Monoclinic Hf2Sn2Se3S5 from first principles

Hf2Sn2Se3S5 was modelled from HfSnS4 (P3m1; itself made from SnS2 by substitution) by replacing 37.5% of the S by Se in an ordered pattern.

Method
Structure relaxed by PBE+D3(BJ) in a DFT program. Also run on that structure: r2SCAN+D3(BJ)-ATM. Relaxed separately: the machine-learned potential MACE-MPA-0+D3(BJ).

Computing times, on virtual CPUs of a shared Intel Xeon (Granite Rapids) server
Method | k-points | One run
PBE+D3(BJ) | 7×7×7 | 3.6 min on 6 CPUs
r2SCAN+D3(BJ)-ATM | 7×7×7 | 5.7 min on 2 CPUs
MACE-MPA-0+D3(BJ) | n/a | under 1 s on 1 CPU
One run is the wall time to compute the 12-atom cell from scratch, at fixed geometry with those k-points, plus any analysis of its bands, orbitals and charges, which differs between methods.

The formation energy's elemental references include the S8 molecule.

Properties
Method | Band gap (eV) | Formation energy (eV/atom) | Volume per atom (Å³) | Bulk modulus (GPa)
PBE+D3(BJ) | 0.77 | −1.018 | 23.52 | n/a
MACE-MPA-0+D3(BJ) | n/a | −1.040 | 23.13 | 36
r2SCAN+D3(BJ)-ATM | 1.06 | n/a | n/a | n/a

In PBE+D3(BJ) the gap is indirect; the valence edge is mainly Se p.

Stability
At 0 K, MACE-MPA-0+D3(BJ) finds no imaginary vibration in a supercell of 48 atoms. Its PBE+D3(BJ) energy of mixing from HfSnS4 and HfSnSe4 in the P3m1 structure is −6 meV/atom.

Structure
data_Hf2Sn2Se3S5
_symmetry_space_group_name_H-M 'Cm'
_symmetry_Int_Tables_number 8
_cell_length_a 24.704
_cell_length_b 3.693
_cell_length_c 6.382
_cell_angle_alpha 90
_cell_angle_beta 104.22
_cell_angle_gamma 90
loop_
_atom_site_label
_atom_site_fract_x
_atom_site_fract_y
_atom_site_fract_z
S1 0.8742 0 0.2081
S2 0.374 0 0.7108
S3 0.1224 0 0.7816
Se1 0.6299 0 0.2868
S4 0.9995 0 0.9991
Se2 0.4929 0 0.4893
S5 0.256 0 0.2644
Se3 0.7477 0 0.7563
Sn1 0.5607 0 0.8891
Sn2 0.0617 0 0.3895
Hf1 0.3156 0 0.9895
Hf2 0.8153 0 0.4854